Relaxed structures: SnCSi2O8

Biaxial strain was applied to SnCSi2O8 in the (010) plane. Positive strain is tensile. Indices refer to the conventional cell of the ordered crystal (C2). The atoms and the rest of the lattice relaxed, so that the only stress is the imposed one.

SnCSi2O8 (C2), -1.5% biaxial strain in the (010) plane, relaxed in PBE (VASP):
{"group": "C2", "cell": {"a": 6.47, "b": 6.579, "c": 7.021, "beta": 90.2}, "sites": [["C", "2a", 0, 0.6745, 0], ["O", "4c", 0.0141, 0.1906, 0.7602], ["O", "4c", 0.0387, 0.7932, 0.8387], ["O", "4c", 0.1686, 0.5479, 0.034], ["O", "4c", 0.2308, 0.4823, 0.4277], ["Si", "4c", 0.1739, 0.0001, 0.7893], ["Sn", "2b", 0, 0.2974, 0.5]]}

SnCSi2O8 (C2), +1.5% biaxial strain in the (010) plane, relaxed in PBE (VASP):
{"group": "C2", "cell": {"a": 6.667, "b": 6.48, "c": 7.235, "beta": 90.2}, "sites": [["C", "2a", 0, 0.6774, 0], ["O", "4c", 0.0278, 0.1933, 0.7547], ["O", "4c", 0.0458, 0.7964, 0.8445], ["O", "4c", 0.1627, 0.5493, 0.0404], ["O", "4c", 0.2265, 0.4748, 0.4219], ["Si", "4c", 0.1828, 0.0004, 0.7891], ["Sn", "2b", 0, 0.2941, 0.5]]}

SnCSi2O8 (C2), +3% biaxial strain in the (010) plane, relaxed in PBE (VASP):
{"group": "C2", "cell": {"a": 6.766, "b": 6.433, "c": 7.342, "beta": 90.2}, "sites": [["C", "2a", 0, 0.6791, 0], ["O", "4c", 0.0353, 0.1951, 0.7518], ["O", "4c", 0.0493, 0.7985, 0.8475], ["O", "4c", 0.1596, 0.5501, 0.0436], ["O", "4c", 0.2243, 0.4701, 0.4189], ["Si", "4c", 0.1872, 0.0005, 0.789], ["Sn", "2b", 0, 0.2923, 0.5]]}

SnCSi2O8 (C2), +3% biaxial strain in the (010) plane, other dimensions held, relaxed in PBE (VASP):
{"group": "C2", "cell": {"a": 6.766, "b": 6.53, "c": 7.342, "beta": 90.2}, "sites": [["C", "2a", 0, 0.6821, 0], ["O", "4c", 0.0351, 0.1908, 0.7502], ["O", "4c", 0.0516, 0.8002, 0.8485], ["O", "4c", 0.1588, 0.5542, 0.045], ["O", "4c", 0.2224, 0.4679, 0.4182], ["Si", "4c", 0.1879, 0.0002, 0.7888], ["Sn", "2b", 0, 0.2914, 0.5]]}
